Relaxed structures: ZrPtSi2

Biaxial strain was applied to ZrPtSi2 in the (001) plane. Positive strain is tensile. Indices refer to the conventional cell of the ordered crystal (Pmn21). The atoms and the rest of the lattice relaxed, so that the only stress is the imposed one.

ZrPtSi2 (Pmn21), -3% biaxial strain in the (001) plane, relaxed in PBEsol (VASP):
{"group": "Pmn2_1", "cell": {"a": 3.942, "b": 5.578, "c": 5.492}, "sites": [["Pt", "2a", 0, 0.8932, 0.8585], ["Si", "2a", 0, 0.264, 0.1388], ["Si", "2a", 0, 0.8468, 0.3671], ["Zr", "2a", 0, 0.4044, 0.6357]]}

ZrPtSi2 (Pmn21), -3% biaxial strain in the (001) plane, relaxed in LDA (SIESTA):
{"group": "Pmn2_1", "cell": {"a": 3.931, "b": 5.542, "c": 5.439}, "sites": [["Pt", "2a", 0, 0.8922, 0.8607], ["Si", "2a", 0, 0.2673, 0.1381], ["Si", "2a", 0, 0.8467, 0.3657], ["Zr", "2a", 0, 0.4032, 0.6355]]}

ZrPtSi2 (Pmn21), -1.5% biaxial strain in the (001) plane, relaxed in PBEsol (VASP):
{"group": "Pmn2_1", "cell": {"a": 4.003, "b": 5.664, "c": 5.38}, "sites": [["Pt", "2a", 0, 0.8946, 0.8605], ["Si", "2a", 0, 0.2652, 0.1393], ["Si", "2a", 0, 0.8486, 0.3643], ["Zr", "2a", 0, 0.4066, 0.636]]}

ZrPtSi2 (Pmn21), -1.5% biaxial strain in the (001) plane, relaxed in LDA (SIESTA):
{"group": "Pmn2_1", "cell": {"a": 3.992, "b": 5.627, "c": 5.337}, "sites": [["Pt", "2a", 0, 0.8936, 0.8615], ["Si", "2a", 0, 0.2688, 0.1386], ["Si", "2a", 0, 0.8488, 0.3641], ["Zr", "2a", 0, 0.4048, 0.6358]]}

ZrPtSi2 (Pmn21), +1.5% biaxial strain in the (001) plane, relaxed in PBEsol (VASP):
{"group": "Pmn2_1", "cell": {"a": 4.125, "b": 5.837, "c": 5.227}, "sites": [["Pt", "2a", 0, 0.8962, 0.8615], ["Si", "2a", 0, 0.2646, 0.1396], ["Si", "2a", 0, 0.8501, 0.3628], ["Zr", "2a", 0, 0.4101, 0.636]]}

ZrPtSi2 (Pmn21), +1.5% biaxial strain in the (001) plane, relaxed in LDA (SIESTA):
{"group": "Pmn2_1", "cell": {"a": 4.114, "b": 5.799, "c": 5.192}, "sites": [["Pt", "2a", 0, 0.8954, 0.8621], ["Si", "2a", 0, 0.2685, 0.139], ["Si", "2a", 0, 0.8507, 0.3631], ["Zr", "2a", 0, 0.4078, 0.6357]]}

ZrPtSi2 (Pmn21), +3% biaxial strain in the (001) plane, relaxed in PBEsol (VASP):
{"group": "Pmn2_1", "cell": {"a": 4.186, "b": 5.923, "c": 5.165}, "sites": [["Pt", "2a", 0, 0.8969, 0.8626], ["Si", "2a", 0, 0.263, 0.1394], ["Si", "2a", 0, 0.8492, 0.3627], ["Zr", "2a", 0, 0.4124, 0.6353]]}

ZrPtSi2 (Pmn21), +3% biaxial strain in the (001) plane, relaxed in LDA (SIESTA):
{"group": "Pmn2_1", "cell": {"a": 4.175, "b": 5.884, "c": 5.134}, "sites": [["Pt", "2a", 0, 0.8963, 0.8631], ["Si", "2a", 0, 0.2669, 0.1389], ["Si", "2a", 0, 0.8501, 0.363], ["Zr", "2a", 0, 0.41, 0.635]]}

ZrPtSi2 (Pmn21), +3% biaxial strain in the (001) plane, other dimensions held, relaxed in PBEsol (VASP):
{"group": "Pmn2_1", "cell": {"a": 4.186, "b": 5.923, "c": 5.296}, "sites": [["Pt", "2a", 0, 0.8972, 0.8582], ["Si", "2a", 0, 0.2638, 0.1413], ["Si", "2a", 0, 0.8523, 0.3627], ["Zr", "2a", 0, 0.4095, 0.6378]]}

ZrPtSi2 (Pmn21), +3% biaxial strain in the (001) plane, other dimensions held, relaxed in LDA (SIESTA):
{"group": "Pmn2_1", "cell": {"a": 4.175, "b": 5.884, "c": 5.258}, "sites": [["Pt", "2a", 0, 0.8961, 0.8592], ["Si", "2a", 0, 0.2679, 0.1407], ["Si", "2a", 0, 0.8533, 0.3627], ["Zr", "2a", 0, 0.4069, 0.6374]]}
